Magnetic moments of Hf10CrSb5 (I422)

The starting structure is that of Hf10VSb5 (I422), with V replaced by Cr.

Method
VASP relaxed the atoms and the lattice in PBE, with PBE PAW potentials (Cr_pv, Sb, Hf_pv), a 520 eV cutoff, Gaussian smearing of 0.1 eV and 5×5×5 k-points along the computed cell's own vectors. The spins are collinear and spin–orbit coupling is left out, so no moment has an orbital part. An atom's moment is the part within a sphere round it, so the atoms' moments needn't add up to the cell's.

Computing times, on virtual CPUs of a shared server
Method | k-points | Work | Runs | Total CPU time
PBE (VASP) | 5×5×5 | 1 cell of 16 atoms, relaxed | 2 | 68 min
A total includes any relaxation, mostly from another method's geometry, and further runs for band edges, spin states, other properties or references, whose cells and meshes can differ.

The PBE formation energy is against the pure elements, each relaxed by the same method, and has no fitted corrections. In a test on known compounds, such values lay typically 0.05 eV per atom from measured enthalpies, and over 0.18 in one case of ten. It doesn't show whether the crystal is stable against other compounds.

Structure
The crystal is tetragonal (I422). Its 16-atom cell in fractional coordinates:
a, b, c = 8.279, 8.279, 8.279 Å; α, β, γ = 96.52°, 96.52°, 140.62°
Cr 0.5 0.5 0
Sb 0.9138 0.0862 0.5
Sb 0.5862 0.4138 0.5
Sb 0.4138 0.9138 0.8276
Sb 0.0862 0.5862 0.1724
Sb 0 0 0
Hf 0.3381 0.4768 0.2893
Hf 0.1875 0.0488 0.7107
Hf 0.8125 0.5232 0.8614
Hf 0.6619 0.9512 0.1386
Hf 0.0488 0.3381 0.8614
Hf 0.4768 0.1875 0.1386
Hf 0.9512 0.8125 0.2893
Hf 0.5232 0.6619 0.7107
Hf 0.5 0 0.5
Hf 0 0.5 0.5

Spin moments in μB, in the same order of atoms:
PBE: 0.28 0.00 0.00 0.00 0.00 0.00 0.00 0.00 0.00 0.00 0.00 0.00 0.00 0.00 0.02 0.02

Results
Property | Method and value
Net spin moment of the 16-atom cell | PBE gives 0.31 μB
Formation energy | PBE gives −0.413 eV/atom
Volume | PBE gives 21.18 Å³ per atom

In PBE the state given has parallel spins, and no gap or one of under 0.1 eV. Its spins started with sizes of 3 μB on Cr. The crystal was relaxed from a start with parallel spins. No other order was tried, so the true one is left open. The relaxation kept the symmetry of the atoms and their starting spins. Any distortions of under 0.02 Å were then averaged out.